Orthorhombic TaW3Ru2 from first principles

TaW3Ru2 was modelled from TaW3Mo2 (Cmm2; itself made from W by substitution) by replacing Mo by Ru.

We optimised the atoms and lattice with plane-wave r2SCAN, keeping the symmetry. For comparison we relaxed it with the hybrid HSE06.

Computing times, on virtual CPUs of a shared AMD EPYC server
Method | k-points | One run
r2SCAN | 13×13×3 | 77 s on 1 CPU
r2SCAN+SOC | 13×13×3 | 1.7 min on 2 CPUs
HSE06 | 11×11×3 | 87 s on 4 CPUs
HISS | 11×11×3 | 1.8 min on 4 CPUs
PBEsol+DMFT (w2dynamics) | 14×14×4 | not given
One run is the wall time to compute the 6-atom cell from scratch, at fixed geometry with those k-points, plus any analysis of its bands, orbitals and charges, which differs between methods. DMFT's k-points and times are for primitive cells, which can have fewer atoms, and one run covers its bands and all the iterations of its loop.

A machine-learned potential finds that this structure, once disturbed, distorts and gains at least 84 meV per atom. The plasma energy is the unscreened one, from the bands' slopes on the Fermi surface, which was sampled on a fine grid of its own, and not on the k-mesh. It is not the plasmon's energy, which is shifted by transitions between bands. Among metals that have been measured, Drude fits to optical data mostly come within 10% of such values for simple and noble metals. They are up to about 40% lower for transition metals and their compounds, and lower still for strongly correlated ones. The mean over directions is a root mean square. Spin-orbit coupling can matter with Ta and W: in tests on metals with 5d elements, it lowered the plasma energy by 5% typically and 17% at most. The product ρλ of resistivity and mean free path follows from the Fermi surface alone, which was sampled on a fine grid of its own, and not on the k-mesh. It assumes one mean free path λ for all electrons, and gives neither ρ nor λ by itself. The smaller it is, the less resistivity a thin film's or wire's surfaces add. As a guide to real films it is rough: among metals that have been measured, fits to resistivity against thickness match it for some, and are larger for most, at times tenfold. The mean over directions is a harmonic one. Spin-orbit coupling can matter with Ta and W: in tests on W and Pt, it raised ρλ by 10 to 25%. HSE06 tends to make a metal's bands too wide and its moments too large, so a GGA is often nearer to measurement.

{"space_group": "Cmm2 (No. 35)", "abc_angstrom": [3.275, 4.378, 12.978], "angles": [90, 90, 90], "sites": [["Ru", "2a", 0, 0, 0.0034], ["Ru", "2b", 0, 0.5, 0.1574], ["Ta", "2a", 0, 0, 0.3225], ["W", "2b", 0, 0.5, 0.8441], ["W", "2a", 0, 0, 0.6725], ["W", "2b", 0, 0.5, 0.5]]}

Property | Method and value
Formation energy (eV/atom) | r2SCAN gives 0.112, HSE06 gives 0.123
Volume per atom (Å³) | r2SCAN gives 15.51, HSE06 gives 15.37
Drude plasma energy (mean over directions), in eV | r2SCAN gives 5.32
Resistivity times mean free path, ρλ (mean over directions), in 10⁻¹⁶ Ω m² | r2SCAN gives 8.76

It has no band gap in r2SCAN, and the states at the Fermi level are mainly Ru d and W d. It has none in HSE06 or HISS either. Dynamical mean-field theory (PBEsol+DMFT in w2dynamics; U = 4.7 eV and J = 0.62 eV on Ru d) describes the paramagnet at 600 K. Such results depend on U and J. The paramagnet is a Fermi liquid. It has a mass enhancement of 1.2 and no large unscreened d moment.

At 0 K, PBEsol in a DFT program finds it unstable, with imaginary vibration at the zone centre (down to 144i cm⁻¹). In r2SCAN it is unstable against its elements.